Magnetic moments of Li5Mn2Fe5O12 (C2)

The starting structure is Materials Project mp-770934.

VASP relaxed the atoms and the lattice in PBE+U, with PBE PAW potentials (Li_sv, O, Mn_pv, Fe_pv), a 520 eV cutoff, Gaussian smearing of 0.05 eV, U = 3.9 eV on Mn d, U = 5.3 eV on Fe d and 5×5×2 k-points along the computed cell's own vectors. r2SCAN was run once at that geometry, with no U, from the same starting spins. The spins are collinear and spin–orbit coupling is left out, so no moment has an orbital part. An atom's moment is the part within a sphere round it, so the atoms' moments needn't add up to the cell's. In a test, such moments on V to Ni lay typically 0.2 to 0.4 μB from measured ordered moments. In a test, a search of spin orders like the one below ended with antiparallel spins for three in four known antiferromagnets, and with parallel ones for seven in eight ferromagnets.

Computing times, on virtual CPUs of a shared server
Method | k-points | Work | Runs | Total CPU time
PBE+U (VASP) | 5×5×2 | 1 cell of 24 atoms, relaxed | 8 | 10 h
r2SCAN (VASP) | 5×5×2 | 1 cell of 24 atoms, fixed geometry | 1 | 1.7 h
A total includes any relaxation, mostly from another method's geometry, and further runs for band edges, spin states, other properties or references, whose cells and meshes can differ.

The PBE+U formation energy is against the pure elements, each relaxed by the same method but with no U on Mn or Fe. It includes the fitted corrections of Wang et al. (2021) that the Materials Project uses: −0.687 eV for each O, −1.668 eV for each Mn and −2.256 eV for each Fe. In a test on known compounds, such values lay typically 0.05 eV per atom from measured enthalpies, and over 0.18 in one case of ten. It doesn't show whether the crystal is stable against other compounds.

Property | Method and value
Net spin moment of the 24-atom cell | PBE+U gives 1.00 μB, r2SCAN gives 1.41 μB
Formation energy | PBE+U gives −1.924 eV/atom
Volume | PBE+U gives 9.54 Å³ per atom

In PBE+U the state given has antiparallel spins that don't cancel, and a gap at the computed k-points. Its spins started with sizes of 5 μB on Mn and 5 μB on Fe. The crystal was first relaxed from a start with parallel spins, and two other patterns of signs were then tried at that geometry. The lower lay 28 meV per atom of Fe or Mn below the first state, so it was relaxed in its turn and is the one given. The first had parallel spins, with a net moment of 29.00 μB for this cell. An order that wasn't tried may lie lower. The relaxation kept the symmetry of the atoms and their starting spins. Any distortions of under 0.02 Å were then averaged out.

The crystal is monoclinic (C2). Its 24-atom cell in JSON:
{"lattice_angstrom": [[2.5739, -4.5299, -0.0025], [2.5739, 4.5299, -0.0025], [-1.9667, 0.0, 9.8161]], "species": ["Li", "Li", "Li", "Li", "Li", "O", "O", "O", "O", "O", "O", "O", "O", "O", "O", "O", "O", "Mn", "Mn", "Fe", "Fe", "Fe", "Fe", "Fe"], "fractional": [[0.1597, 0.3382, 0.252], [0.3367, 0.1625, 0.7477], [0.6618, 0.8403, 0.748], [0.8375, 0.6633, 0.2523], [0.9132, 0.0868, 0.5], [0.9754, 0.7716, 0.6168], [0.2284, 0.0246, 0.3832], [0.1134, 0.5917, 0.1144], [0.4083, 0.8866, 0.8856], [0.3034, 0.4885, 0.6105], [0.5115, 0.6966, 0.3895], [0.4572, 0.2939, 0.1188], [0.7061, 0.5428, 0.8812], [0.5954, 0.1178, 0.6139], [0.8822, 0.4046, 0.3861], [0.7678, 0.9495, 0.1268], [0.0505, 0.2322, 0.8732], [0.2504, 0.7496, 0.5], [0.753, 0.247, 0.0], [0.0829, 0.9171, 0.0], [0.0001, 0.4952, 0.7459], [0.5048, 0.9999, 0.2541], [0.4212, 0.5788, 0.0], [0.5791, 0.4209, 0.5]]}

Spin moments in μB, in the same order of atoms:
PBE+U: 0.00 0.00 0.00 0.00 0.00 −0.10 −0.10 −0.13 −0.13 −0.11 −0.11 −0.08 −0.08 −0.11 −0.11 −0.08 −0.08 3.24 3.93 −3.71 3.67 3.67 −4.25 −4.25
r2SCAN: 0.00 0.00 0.00 0.00 0.00 −0.05 −0.05 −0.12 −0.12 −0.07 −0.07 −0.10 −0.10 −0.07 −0.07 −0.07 −0.07 3.02 3.90 −3.74 3.59 3.59 −3.98 −4.05